Relaxed structures: B2NP

Films of B2NP with (11-20) faces were cut to different thicknesses. Each has the bulk's composition, and bare surfaces. Indices refer to the conventional cell of the ordered crystal (R3m). The in-plane lattice was held at the bulk's, and all atoms relaxed.

The (11-20) surface of B2NP (R3m), 5.8 Å film, relaxed in PBEsol (Quantum ESPRESSO):
16
Lattice="5.0873 0.0003 0 -1.6455 4.733 0 0 0 17.34" pbc="T T F"
P 4.165 0.562 5.943
B -0.528 2.298 6.662
N 0.76 3.045 6.73
B 0.879 4.564 6.815
B 1.746 2.172 7.304
N 1.538 0.695 7.394
B 0.089 0.199 7.621
P 3.398 3.031 7.948
P 4.221 0.664 9.392
B -0.734 2.566 9.719
N 0.715 3.062 9.946
B 0.923 4.539 10.036
B 1.701 2.197 10.525
N 1.582 0.678 10.61
B -1.35 4.665 10.678
P 3.342 2.928 11.397

The (11-20) surface of B2NP (R3m), 8.7 Å film, relaxed in PBEsol (Quantum ESPRESSO):
24
Lattice="5.0873 0.0003 0 -1.6455 4.733 0 0 0 20.2333" pbc="T T F"
P 4.243 0.514 6.064
B -0.495 2.286 6.689
N 0.762 3.042 6.902
B 0.917 4.542 7.005
B 0.133 0.123 7.792
P 3.38 2.993 7.892
N 1.641 0.608 7.99
B 1.565 2.343 8.037
P 4.225 0.624 9.33
B -0.667 2.476 9.412
B 0.715 4.712 9.443
N 0.829 2.952 9.475
B 0.156 0.11 10.821
N 1.651 0.586 10.758
B 1.537 2.346 10.79
P 3.402 2.99 10.903
N 0.818 2.974 12.244
B 0.742 4.71 12.196
P 4.203 0.627 12.342
B -0.69 2.49 12.442
B 1.74 2.175 13.228
N 1.585 0.675 13.332
B -1.318 4.653 13.544
P 3.42 2.881 14.169
